Relaxed structures: MnPd3

In MnPd3, a fraction x of the Mn atoms was replaced by Al. Every composition used one cell of 12 atoms with 3 of these sites, and the atoms and the lattice relaxed.

MnPd3 (R-3m), spin-polarized, relaxed in r2SCAN (our DFT code):
{"group": "R-3m", "cell": {"a": 5.515, "c": 6.76}, "sites": [["Mn", "3a", 0, 0, 0], ["Pd", "9e", 0, 0.5, 0]]}

MnPd3 (R-3m), spin-polarized, relaxed in PBEsol (our DFT code):
{"group": "R-3m", "cell": {"a": 5.448, "c": 6.676}, "sites": [["Mn", "3a", 0, 0, 0], ["Pd", "9e", 0, 0.5, 0]]}

MnPd3 (R-3m), spin-polarized, relaxed in BEEF-vdW (VASP):
{"group": "R-3m", "cell": {"a": 5.603, "c": 6.875}, "sites": [["Mn", "3a", 0, 0, 0], ["Pd", "9e", 0, 0.5, 0]]}

MnPd3 (R-3m), spin-polarized, relaxed in r2SCAN+rVV10 (our DFT code):
{"group": "R-3m", "cell": {"a": 5.489, "c": 6.727}, "sites": [["Mn", "3a", 0, 0, 0], ["Pd", "9e", 0, 0.5, 0]]}

MnPd3 (R-3m), spin-polarized, relaxed in HSE06 (our DFT code):
{"group": "R-3m", "cell": {"a": 5.551, "c": 6.794}, "sites": [["Mn", "3a", 0, 0, 0], ["Pd", "9e", 0, 0.5, 0]]}

Mn2AlPd9 (P-3m1), spin-polarized, relaxed in PBEsol (our DFT code):
{"group": "P-3m1", "cell": {"a": 5.444, "c": 6.663}, "sites": [["Al", "1a", 0, 0, 0], ["Mn", "2d", "1/3", "2/3", 0.6637], ["Pd", "3e", 0, 0.5, 0], ["Pd", "6i", 0.1662, 0.3325, 0.3325]]}

Mn2AlPd9 (P-3m1), spin-polarized, relaxed in BEEF-vdW (VASP):
{"group": "P-3m1", "cell": {"a": 5.591, "c": 6.838}, "sites": [["Al", "1a", 0, 0, 0], ["Mn", "2d", "1/3", "2/3", 0.662], ["Pd", "3e", 0, 0.5, 0], ["Pd", "6i", 0.1655, 0.331, 0.3308]]}

Mn2AlPd9 (P-3m1), spin-polarized, relaxed in r2SCAN+rVV10 (our DFT code):
{"group": "P-3m1", "cell": {"a": 5.482, "c": 6.701}, "sites": [["Al", "1a", 0, 0, 0], ["Mn", "2d", "1/3", "2/3", 0.6622], ["Pd", "3e", 0, 0.5, 0], ["Pd", "6i", 0.1656, 0.3312, 0.331]]}

Mn2AlPd9 (P-3m1), spin-polarized, relaxed in HSE06 (our DFT code):
{"group": "P-3m1", "cell": {"a": 5.535, "c": 6.751}, "sites": [["Al", "1a", 0, 0, 0], ["Mn", "2d", "1/3", "2/3", 0.6609], ["Pd", "3e", 0, 0.5, 0], ["Pd", "6i", 0.1648, 0.3297, 0.3289]]}

MnAl2Pd9 (P-3m1), spin-polarized, unstable to distortion according to a learned potential, relaxed in PBEsol (our DFT code):
{"group": "P-3m1", "cell": {"a": 5.448, "c": 6.66}, "sites": [["Al", "2d", "1/3", "2/3", 0.1713], ["Mn", "1b", 0, 0, 0.5], ["Pd", "3f", 0, 0.5, 0.5], ["Pd", "6i", 0.1672, 0.3344, 0.8345]]}

MnAl2Pd9 (P-3m1), spin-polarized, unstable to distortion according to a learned potential, relaxed in BEEF-vdW (VASP):
{"group": "P-3m1", "cell": {"a": 5.579, "c": 6.821}, "sites": [["Al", "2d", "1/3", "2/3", 0.1736], ["Mn", "1b", 0, 0, 0.5], ["Pd", "3f", 0, 0.5, 0.5], ["Pd", "6i", 0.1679, 0.3357, 0.8361]]}

AlPd3 (R-3m), relaxed in r2SCAN (our DFT code):
{"group": "R-3m", "cell": {"a": 5.476, "c": 6.705}, "sites": [["Al", "3a", 0, 0, 0], ["Pd", "9e", 0, 0.5, 0]]}

AlPd3 (R-3m), relaxed in PBEsol (our DFT code):
{"group": "R-3m", "cell": {"a": 5.446, "c": 6.661}, "sites": [["Al", "3a", 0, 0, 0], ["Pd", "9e", 0, 0.5, 0]]}

AlPd3 (R-3m), relaxed in BEEF-vdW (VASP):
{"group": "R-3m", "cell": {"a": 5.561, "c": 6.809}, "sites": [["Al", "3a", 0, 0, 0], ["Pd", "9e", 0, 0.5, 0]]}

AlPd3 (R-3m), relaxed in r2SCAN+rVV10 (our DFT code):
{"group": "R-3m", "cell": {"a": 5.456, "c": 6.68}, "sites": [["Al", "3a", 0, 0, 0], ["Pd", "9e", 0, 0.5, 0]]}

AlPd3 (started in R-3m), relaxed in HSE06 (our DFT code):
{"group": "Pm-3m", "cell": {"a": 3.873}, "sites": [["Al", "1a", 0, 0, 0], ["Pd", "3c", 0, 0.5, 0.5]]}
